Relaxed structures: BN

Sheets with different numbers of (0001) layers were taken from layered BN, stacked as in the bulk. Each sheet stands free in vacuum, and its atoms and in-plane lattice relaxed.

A sheet of BN (P-6m2), 1 layer, relaxed in LDA (ABINIT):
2
Lattice="2.4877 0 0 -1.2439 2.1545 0 0 0 13" pbc="T T F"
B 0 0 6.5
N 0 1.436 6.5

A sheet of BN (P-6m2), 4 layers, relaxed in rev-vdW-DF2 (VASP):
8
Lattice="2.5102 0 0 -1.2551 2.1739 0 0 0 22.7152" pbc="T T F"
B 0 0 6.462
N 0 1.449 6.462
N 1.255 0.725 9.729
B 0 1.449 9.729
B 0 0 12.985
N 0 1.449 12.985
N 1.255 0.725 16.255
B 0 1.449 16.254
